Relaxed structures: TaNbV2O10

Hydrostatic pressure was applied to TaNbV2O10. The atoms and the lattice relaxed at each pressure.

TaNbV2O10 (Pm), at 5 GPa, relaxed in PBE (VASP):
{"group": "Pm", "cell": {"a": 4.595, "b": 3.362, "c": 12.364, "beta": 90.05}, "sites": [["Nb", "1b", 0.8633, 0.5, 0.1362], ["O", "1a", 0.2255, 0, 0.3695], ["O", "1a", 0.273, 0, 0.8691], ["O", "1a", 0.6702, 0, 0.1246], ["O", "1a", 0.8343, 0, 0.6241], ["O", "1b", 0.0271, 0.5, 0.9986], ["O", "1b", 0.2015, 0.5, 0.2102], ["O", "1b", 0.2935, 0.5, 0.71], ["O", "1b", 0.4747, 0.5, 0.4999], ["O", "1b", 0.6977, 0.5, 0.304], ["O", "1b", 0.7977, 0.5, 0.8036], ["Ta", "1b", 0.6415, 0.5, 0.638], ["V", "1b", 0.1304, 0.5, 0.8553], ["V", "1b", 0.3697, 0.5, 0.357]]}
